Relaxed structures: UNi2P2

One point defect at a time was put into UNi2P2: P vacancy; Ni-on-P antisite; Ni vacancy. The perfect cell has 25 atoms. In each cell the atoms and the lattice relaxed.

A neutral P vacancy in UNi2P2 (I4/mmm), 25-atom cell, spin-polarized, relaxed in PBEsol:
{"group": "I4", "cell": {"a": 8.278, "c": 9.675}, "sites": [["Ni", "4b", 0, 0.5, 0.3466], ["Ni", "8c", 0.0964, 0.8086, 0.8577], ["Ni", "8c", 0.0992, 0.7994, 0.3491], ["P", "2a", 0, 0, 0.2119], ["P", "8c", 0.0981, 0.2967, 0.7198], ["P", "8c", 0.102, 0.3013, 0.4788], ["U", "2a", 0, 0, 0.6026], ["U", "8c", 0.0997, 0.2975, 0.0978]]}

A neutral Ni-on-P antisite in UNi2P2 (I4/mmm), 25-atom cell, spin-polarized, relaxed in PBEsol:
{"group": "I4", "cell": {"a": 8.312, "c": 9.786}, "sites": [["Ni", "2a", 0, 0, 0.0089], ["Ni", "4b", 0, 0.5, 0.3481], ["Ni", "8c", 0.0989, 0.8035, 0.8497], ["Ni", "8c", 0.0999, 0.7977, 0.3484], ["P", "2a", 0, 0, 0.2271], ["P", "8c", 0.0987, 0.2988, 0.718], ["P", "8c", 0.1023, 0.3009, 0.4782], ["U", "2a", 0, 0, 0.5999], ["U", "8c", 0.1008, 0.3011, 0.0976]]}

A neutral Ni vacancy in UNi2P2 (I4/mmm), 25-atom cell, spin-polarized, relaxed in PBEsol:
{"group": "I-4", "cell": {"a": 8.3, "c": 9.708}, "sites": [["Ni", "2c", 0, 0.5, 0.25], ["Ni", "8g", 0.1011, 0.8016, 0.749], ["Ni", "8g", 0.1029, 0.8022, 0.249], ["P", "4e", 0, 0, 0.3817], ["P", "8g", 0.0951, 0.3094, 0.8736], ["P", "8g", 0.0997, 0.2992, 0.1187], ["U", "2a", 0, 0, 0], ["U", "8g", 0.0992, 0.303, 0.5022]]}
